Trigonal Ni3Cu3Al2 from first principles

This crystal was derived from Ni3Cu3Sn2 (R-3m; itself made from Ni3Sn by substitution) by replacing Sn by Al.

PBE: plane-wave DFT (GPAW), gave the structure
PET-OMat-S: machine-learned potential, relaxed for itself

Computing times, on virtual CPUs of a shared server
Method | k-points | One run
PBE (GPAW) | 10×10×10 | 4.9 min on 8 CPUs
PET-OMat-S | n/a | under 1 s on 1 CPU
One run is the wall time to compute the 8-atom cell from scratch, at fixed geometry with those k-points, plus any analysis of its bands, orbitals and charges, which differs between methods.

The density of states is a broadened average over interpolated bands, and can be 20% or more from the value at the Fermi level itself. The properties listed below are for a state with no moment on Ni.

data_Ni3Cu3Al2
_symmetry_space_group_name_H-M 'R-3m'
_symmetry_Int_Tables_number 166
_cell_length_a 4.061
_cell_length_b 4.061
_cell_length_c 20.11
_cell_angle_alpha 90
_cell_angle_beta 90
_cell_angle_gamma 120
loop_
_atom_site_label
_atom_site_fract_x
_atom_site_fract_y
_atom_site_fract_z
Ni1 0 0 0
Ni2 0 0 0.1247
Cu1 0 0 0.3753
Cu2 0 0 0.5
Al1 0 0 0.2478

Property | Method and value
Formation energy (eV/atom) | PBE gives −0.284, PET-OMat-S gives −0.292
Volume per atom (Å³) | PBE gives 11.97, PET-OMat-S gives 11.80
Density of states at E_F (states/eV per atom) | PBE gives 0.51

It has no band gap in PBE, and the states at the Fermi level are mainly Ni d.

At 0 K, PET-OMat-S finds almost no stiffness against one strain.